Relaxed structures: HfZrTiTe6

In HfZrTiTe6, one Hf atom in 4 was replaced by Y, Ta or Bi. All runs used one cell of 36 atoms, in which the atoms and the lattice relaxed.

HfZrTiTe6 (P3m1), relaxed in HSE06+D3(BJ):
{"group": "P3m1", "cell": {"a": 3.81, "c": 19.107}, "sites": [["Hf", "1a", 0, 0, 0.664], ["Te", "1b", "1/3", "2/3", 0.0982], ["Te", "1b", "1/3", "2/3", 0.4189], ["Te", "1b", "1/3", "2/3", 0.7579], ["Te", "1c", "2/3", "1/3", 0.247], ["Te", "1c", "2/3", "1/3", 0.5699], ["Te", "1c", "2/3", "1/3", 0.908], ["Ti", "1a", 0, 0, 0.333], ["Zr", "1a", 0, 0, 0.0031]]}

Y substituting for Hf in HfZrTiTe6 (P3m1), 1 in 4, relaxed in r2SCAN+D3(BJ):
{"group": "P3m1", "cell": {"a": 7.881, "c": 19.912}, "sites": [["Hf", "3d", 0.5, 0, 0.6637], ["Te", "1b", "1/3", "2/3", 0.0936], ["Te", "1b", "1/3", "2/3", 0.4137], ["Te", "1b", "1/3", "2/3", 0.7523], ["Te", "1c", "2/3", "1/3", 0.2509], ["Te", "1c", "2/3", "1/3", 0.5751], ["Te", "1c", "2/3", "1/3", 0.9143], ["Te", "3d", 0.1665, 0.333, 0.2512], ["Te", "3d", 0.1668, 0.3337, 0.9137], ["Te", "3d", 0.1734, 0.3468, 0.5729], ["Te", "3d", 0.333, 0.1665, 0.0934], ["Te", "3d", 0.3337, 0.1668, 0.4144], ["Te", "3d", 0.3468, 0.1734, 0.7544], ["Ti", "1a", 0, 0, 0.333], ["Ti", "3d", 0.5002, 0.0004, 0.3327], ["Y", "1a", 0, 0, 0.6637], ["Zr", "1a", 0, 0, 0.0033], ["Zr", "3d", 0, 0.5, 0.0036]]}

Y substituting for Hf in HfZrTiTe6 (P3m1), 1 in 4, relaxed in rVV10:
{"group": "P3m1", "cell": {"a": 7.963, "c": 20.015}, "sites": [["Hf", "3d", 0.5, 0, 0.6638], ["Te", "1b", "1/3", "2/3", 0.0945], ["Te", "1b", "1/3", "2/3", 0.4149], ["Te", "1b", "1/3", "2/3", 0.7535], ["Te", "1c", "2/3", "1/3", 0.25], ["Te", "1c", "2/3", "1/3", 0.574], ["Te", "1c", "2/3", "1/3", 0.9131], ["Te", "3d", 0.1665, 0.333, 0.2502], ["Te", "3d", 0.1669, 0.3337, 0.9124], ["Te", "3d", 0.173, 0.346, 0.5719], ["Te", "3d", 0.333, 0.1665, 0.0943], ["Te", "3d", 0.3337, 0.1669, 0.4155], ["Te", "3d", 0.346, 0.173, 0.7555], ["Ti", "1a", 0, 0, 0.3331], ["Ti", "3d", 0.5001, 0.0002, 0.3328], ["Y", "1a", 0, 0, 0.6638], ["Zr", "1a", 0, 0, 0.0031], ["Zr", "3d", 0.0001, 0.5, 0.0035]]}

Y substituting for Hf in HfZrTiTe6 (P3m1), 1 in 4, relaxed in HSE06+D3(BJ):
{"group": "P3m1", "cell": {"a": 7.676, "c": 19.082}, "sites": [["Hf", "3d", 0.5, 0, 0.6639], ["Te", "1b", "1/3", "2/3", 0.0984], ["Te", "1b", "1/3", "2/3", 0.4174], ["Te", "1b", "1/3", "2/3", 0.7577], ["Te", "1c", "2/3", "1/3", 0.2468], ["Te", "1c", "2/3", "1/3", 0.5699], ["Te", "1c", "2/3", "1/3", 0.9096], ["Te", "3d", 0.1664, 0.3329, 0.2473], ["Te", "3d", 0.1669, 0.3338, 0.9088], ["Te", "3d", 0.1725, 0.345, 0.5679], ["Te", "3d", 0.3328, 0.1664, 0.0981], ["Te", "3d", 0.3338, 0.1669, 0.4183], ["Te", "3d", 0.345, 0.1725, 0.7597], ["Ti", "1a", 0, 0, 0.3331], ["Ti", "3d", 0.5002, 0.0005, 0.3326], ["Y", "1a", 0, 0, 0.6638], ["Zr", "1a", 0, 0, 0.0031], ["Zr", "3d", 0.0001, 0.5001, 0.0036]]}

Ta substituting for Hf in HfZrTiTe6 (P3m1), 1 in 4, relaxed in r2SCAN+D3(BJ):
{"group": "P3m1", "cell": {"a": 7.772, "c": 19.981}, "sites": [["Hf", "3d", 0.5, 0.0001, 0.6639], ["Ta", "1a", 0, 0, 0.6637], ["Te", "1b", "1/3", "2/3", 0.0932], ["Te", "1b", "1/3", "2/3", 0.4163], ["Te", "1b", "1/3", "2/3", 0.753], ["Te", "1c", "2/3", "1/3", 0.2513], ["Te", "1c", "2/3", "1/3", 0.5747], ["Te", "1c", "2/3", "1/3", 0.9116], ["Te", "3d", 0.1636, 0.3271, 0.5758], ["Te", "3d", 0.1665, 0.3329, 0.912], ["Te", "3d", 0.1668, 0.3337, 0.251], ["Te", "3d", 0.3271, 0.1635, 0.7519], ["Te", "3d", 0.3328, 0.1664, 0.4158], ["Te", "3d", 0.3337, 0.1668, 0.0934], ["Ti", "1a", 0, 0, 0.3331], ["Ti", "3d", 0.0003, 0.5001, 0.3335], ["Zr", "1a", 0, 0, 0.003], ["Zr", "3d", 0.5, 0.0001, 0.0026]]}

Ta substituting for Hf in HfZrTiTe6 (P3m1), 1 in 4, relaxed in rVV10:
{"group": "P3m1", "cell": {"a": 7.854, "c": 20.091}, "sites": [["Hf", "3d", 0.5, 0.0001, 0.6639], ["Ta", "1a", 0, 0, 0.6637], ["Te", "1b", "1/3", "2/3", 0.0942], ["Te", "1b", "1/3", "2/3", 0.4175], ["Te", "1b", "1/3", "2/3", 0.7542], ["Te", "1c", "2/3", "1/3", 0.2504], ["Te", "1c", "2/3", "1/3", 0.5735], ["Te", "1c", "2/3", "1/3", 0.9102], ["Te", "3d", 0.1638, 0.3275, 0.5746], ["Te", "3d", 0.1664, 0.3329, 0.9107], ["Te", "3d", 0.1668, 0.3337, 0.2502], ["Te", "3d", 0.3274, 0.1637, 0.7531], ["Te", "3d", 0.3327, 0.1664, 0.4171], ["Te", "3d", 0.3337, 0.1668, 0.0944], ["Ti", "1a", 0, 0, 0.3333], ["Ti", "3d", 0.0001, 0.5, 0.3337], ["Zr", "1a", 0, 0, 0.0028], ["Zr", "3d", 0.5, 0.0001, 0.0024]]}

Ta substituting for Hf in HfZrTiTe6 (P3m1), 1 in 4, relaxed in HSE06+D3(BJ):
{"group": "P3m1", "cell": {"a": 7.557, "c": 19.104}, "sites": [["Hf", "3d", 0.5, 0, 0.6639], ["Ta", "1a", 0, 0, 0.6639], ["Te", "1b", "1/3", "2/3", 0.0982], ["Te", "1b", "1/3", "2/3", 0.4206], ["Te", "1b", "1/3", "2/3", 0.7586], ["Te", "1c", "2/3", "1/3", 0.2473], ["Te", "1c", "2/3", "1/3", 0.5692], ["Te", "1c", "2/3", "1/3", 0.9062], ["Te", "3d", 0.1637, 0.3274, 0.5704], ["Te", "3d", 0.1663, 0.3326, 0.9069], ["Te", "3d", 0.1669, 0.3338, 0.2468], ["Te", "3d", 0.3274, 0.1637, 0.7574], ["Te", "3d", 0.3326, 0.1663, 0.4199], ["Te", "3d", 0.3338, 0.1669, 0.0986], ["Ti", "1a", 0, 0, 0.3331], ["Ti", "3d", 0.0003, 0.5001, 0.3336], ["Zr", "1a", 0, 0, 0.003], ["Zr", "3d", 0.5001, 0.0001, 0.0025]]}

Bi substituting for Hf in HfZrTiTe6 (P3m1), 1 in 4, relaxed in r2SCAN+D3(BJ):
{"group": "P3m1", "cell": {"a": 7.916, "c": 19.902}, "sites": [["Bi", "1a", 0, 0, 0.6636], ["Hf", "3d", 0.5, 0, 0.6635], ["Te", "1b", "1/3", "2/3", 0.0936], ["Te", "1b", "1/3", "2/3", 0.4133], ["Te", "1b", "1/3", "2/3", 0.7521], ["Te", "1c", "2/3", "1/3", 0.251], ["Te", "1c", "2/3", "1/3", 0.5749], ["Te", "1c", "2/3", "1/3", 0.9149], ["Te", "3d", 0.1665, 0.333, 0.2513], ["Te", "3d", 0.1668, 0.3337, 0.9144], ["Te", "3d", 0.1763, 0.3526, 0.5724], ["Te", "3d", 0.333, 0.1665, 0.0934], ["Te", "3d", 0.3336, 0.1668, 0.4138], ["Te", "3d", 0.3526, 0.1763, 0.7546], ["Ti", "1a", 0, 0, 0.3329], ["Ti", "3d", 0.5002, 0.0003, 0.3325], ["Zr", "1a", 0, 0, 0.0036], ["Zr", "3d", 0.0001, 0.5, 0.004]]}

Bi substituting for Hf in HfZrTiTe6 (P3m1), 1 in 4, relaxed in rVV10:
{"group": "P3m1", "cell": {"a": 8.005, "c": 19.987}, "sites": [["Bi", "1a", 0, 0, 0.6636], ["Hf", "3d", 0.5, 0, 0.6637], ["Te", "1b", "1/3", "2/3", 0.0946], ["Te", "1b", "1/3", "2/3", 0.4142], ["Te", "1b", "1/3", "2/3", 0.7535], ["Te", "1c", "2/3", "1/3", 0.25], ["Te", "1c", "2/3", "1/3", 0.5738], ["Te", "1c", "2/3", "1/3", 0.9139], ["Te", "3d", 0.1665, 0.3329, 0.2503], ["Te", "3d", 0.1669, 0.3337, 0.9132], ["Te", "3d", 0.177, 0.354, 0.571], ["Te", "3d", 0.3328, 0.1664, 0.0943], ["Te", "3d", 0.3337, 0.1668, 0.4149], ["Te", "3d", 0.3538, 0.1769, 0.7562], ["Ti", "1a", 0, 0, 0.3329], ["Ti", "3d", 0.5003, 0.0005, 0.3325], ["Zr", "1a", 0, 0, 0.0034], ["Zr", "3d", 0.0002, 0.5001, 0.0039]]}

Bi substituting for Hf in HfZrTiTe6 (P3m1), 1 in 4, relaxed in HSE06+D3(BJ):
{"group": "P3m1", "cell": {"a": 7.717, "c": 19.043}, "sites": [["Bi", "1a", 0, 0, 0.6639], ["Hf", "3d", 0.0001, 0.5, 0.6637], ["Te", "1b", "1/3", "2/3", 0.0983], ["Te", "1b", "1/3", "2/3", 0.4172], ["Te", "1b", "1/3", "2/3", 0.7576], ["Te", "1c", "2/3", "1/3", 0.247], ["Te", "1c", "2/3", "1/3", 0.5699], ["Te", "1c", "2/3", "1/3", 0.91], ["Te", "3d", 0.1664, 0.3329, 0.2474], ["Te", "3d", 0.1669, 0.3337, 0.9093], ["Te", "3d", 0.1754, 0.3509, 0.5673], ["Te", "3d", 0.3328, 0.1664, 0.098], ["Te", "3d", 0.3337, 0.1669, 0.4179], ["Te", "3d", 0.3512, 0.1756, 0.76], ["Ti", "1a", 0, 0, 0.333], ["Ti", "3d", 0.5003, 0.0006, 0.3325], ["Zr", "1a", 0, 0, 0.0032], ["Zr", "3d", 0.0001, 0.5001, 0.0038]]}
